Computed properties of SrYSi4 (I-4m2)

This crystal was modelled from SrYGa4 (I-4m2) by replacing Ga by Al, then replacing Al by Si.

Method
r2SCAN: meta-GGA DFT (our DFT code), gave the structure
HSE06: hybrid DFT (our DFT code), relaxed for itself
PBEsol: plane-wave DFT (our DFT code), relaxed for itself
RPA@r2SCAN: random-phase approximation (VASP), at the r2SCAN geometry

Computing times, on virtual CPUs of a shared AMD EPYC server
Method | k-points | One run
r2SCAN (our DFT code) | 8×8×8 | 47 s on 1 CPU
PBEsol (our DFT code) | 8×8×8 | 25 s on 1 CPU
r2SCAN+SOC (our DFT code) | 8×8×8 | 97 s on 1 CPU
MS-B86bl (VASP) | 8×8×8 | not given
HSE06 (our DFT code) | 7×7×7 | 48 s on 4 CPUs
RPA@r2SCAN (VASP) | n/a | not given
One run is the wall time to compute the 6-atom cell from scratch, at fixed geometry with those k-points, plus any analysis of its bands, orbitals and charges, which differs between methods. The RPA's time for a cell covers about twenty starts of its program, on the primitive cell and several k-meshes, which count as one run.

The RPA's numerical error is about 5 meV per atom in a crystal with a clear gap and 15 in one without, or at times three times that, so it doesn't resolve smaller differences. HSE06 tends to make a metal's bands too wide and its moments too large, so a GGA is often nearer to measurement. The density of states is a broadened average over interpolated bands, and can be 20% or more from the value at the Fermi level itself.

Structure
Tetragonal, I-4m2 (No. 119), with a = 4.356 Å, c = 13.371 Å
Si 4e (0, 0, 0.4108), 4f (1/2, 0, 0.1657)
Sr 2a (0, 0, 0)
Y 2c (0, 1/2, 1/4)

Properties
Property | r2SCAN | HSE06 | PBEsol | RPA@r2SCAN
Formation energy (eV/atom) | −0.497 | −0.451 | −0.520 | −0.433
Volume per atom (Å³) | 21.15 | 21.09 | 20.46 | n/a
Bulk modulus (GPa) | n/a | 73 | 72 | n/a
Density of states at E_F (states/eV per atom) | 0.30 | 0.26 | 0.37 | n/a
Highest phonon at Γ (cm⁻¹) | 496 | n/a | 496 | n/a

It has no band gap in r2SCAN, and the states at the Fermi level are mainly Si p and Y d. It has none in HSE06 either.

Stability
At 0 K, r2SCAN finds no imaginary vibration at the zone centre.